Relaxed structures: Fe7Ni3

A uniaxial stress strained Fe7Ni3 along [001]. Positive strain is tensile. Indices refer to the conventional cell of the ordered crystal (C2/m). On the cubic axes of the simpler crystal in which Fe and Ni aren't told apart, [001] is of the type <110>. The atoms and the rest of the lattice relaxed, so that the only stress is the imposed one.

Fe7Ni3 (C2/m), -1% uniaxial strain along [001], spin-polarized, relaxed in PBEsol:
{"group": "C2/m", "cell": {"a": 12.733, "b": 3.476, "c": 4.947, "beta": 100.98}, "sites": [["Fe", "2a", 0, 0, 0], ["Fe", "4i", 0.097, 0.5, 0.2926], ["Fe", "4i", 0.1032, 0.5, 0.795], ["Fe", "4i", 0.2007, 0, 0.5987], ["Ni", "2c", 0, 0, 0.5], ["Ni", "4i", 0.2007, 0, 0.0968]]}

Fe7Ni3 (C2/m), +1% uniaxial strain along [001], spin-polarized, relaxed in PBEsol:
{"group": "C2/m", "cell": {"a": 12.879, "b": 3.406, "c": 5.047, "beta": 101.06}, "sites": [["Fe", "2a", 0, 0, 0], ["Fe", "4i", 0.0972, 0.5, 0.2944], ["Fe", "4i", 0.1035, 0.5, 0.7975], ["Fe", "4i", 0.2007, 0, 0.5991], ["Ni", "2c", 0, 0, 0.5], ["Ni", "4i", 0.2007, 0, 0.0976]]}

Fe7Ni3 (C2/m), +2% uniaxial strain along [001], spin-polarized, relaxed in PBEsol:
{"group": "C2/m", "cell": {"a": 12.944, "b": 3.369, "c": 5.097, "beta": 101.13}, "sites": [["Fe", "2a", 0, 0, 0], ["Fe", "4i", 0.0974, 0.5, 0.2953], ["Fe", "4i", 0.1035, 0.5, 0.7986], ["Fe", "4i", 0.2006, 0, 0.5994], ["Ni", "2c", 0, 0, 0.5], ["Ni", "4i", 0.2007, 0, 0.0982]]}

Fe7Ni3 (C2/m), +2% uniaxial strain along [001], other dimensions held, spin-polarized, relaxed in PBEsol:
{"group": "C2/m", "cell": {"a": 12.822, "b": 3.441, "c": 5.097, "beta": 101.21}, "sites": [["Fe", "2a", 0, 0, 0], ["Fe", "4i", 0.0971, 0.5, 0.2947], ["Fe", "4i", 0.1036, 0.5, 0.7976], ["Fe", "4i", 0.201, 0, 0.5999], ["Ni", "2c", 0, 0, 0.5], ["Ni", "4i", 0.2005, 0, 0.0972]]}
